Computed properties of Ga4AlP3NSb (Cm)

This crystal was built from Ga4AlP4Sb (Imm2; itself made from GaP by substitution) by replacing 25% of the P by N in an ordered pattern.

How was it computed?
The geometry is from r2SCAN (500 eV cutoff) under symmetry constraints. Values from PBEsol and the machine-learned potential PET-MAD-S 1.6 follow a separate relaxation.

Computing times, on virtual CPUs of a shared AMD EPYC server
Method | k-points | One run
r2SCAN | 8×8×8 | 3.6 min on 1 CPU
PBEsol | 8×8×8 | 3 min on 1 CPU
r2SCAN+SOC | 8×8×8 | 4.3 min on 4 CPUs
HSE06 | 8×8×8 | 2 min on 12 CPUs
PET-MAD-S 1.6 | n/a | under 1 s on 1 CPU
One run is the wall time to compute the 10-atom cell from scratch, at fixed geometry with those k-points, plus any analysis of its bands, orbitals and charges, which differs between methods.

The formation energy's elemental references include orthorhombic P.

Where are the atoms?
The crystal is monoclinic (Cm). Its primitive cell in extended XYZ format, in Å:
10
Lattice="0 -3.8142 0 0.0054 0 5.3568 -9.5653 1.9071 2.6689" pbc="T T T"
Al -9.197 -1.907 3.052
N -7.549 -1.907 3.966
P -5.799 0 6.662
P -4.022 -1.907 4.017
P -1.86 0 1.332
Ga -7.492 0 4.997
Ga -6.016 -1.907 2.712
Ga -3.812 0 5.372
Ga -2.134 -1.907 2.669
Sb -9.483 0 6.679

Al has 1 N at 1.88, 1 P at 2.42 and 2 Sb at 2.59 Å.

What is known of its stability?
At 0 K, r2SCAN finds no imaginary vibration at the zone centre.

What does the calculation predict?
Method | Formation energy (eV/atom) | Volume per atom (Å³) | Bulk modulus (GPa)
r2SCAN | −0.378 | 19.55 | n/a
PBEsol | −0.288 | 19.36 | n/a
PET-MAD-S 1.6 | −0.377 | 19.50 | 81

It has no band gap in r2SCAN. It has none in HSE06 either.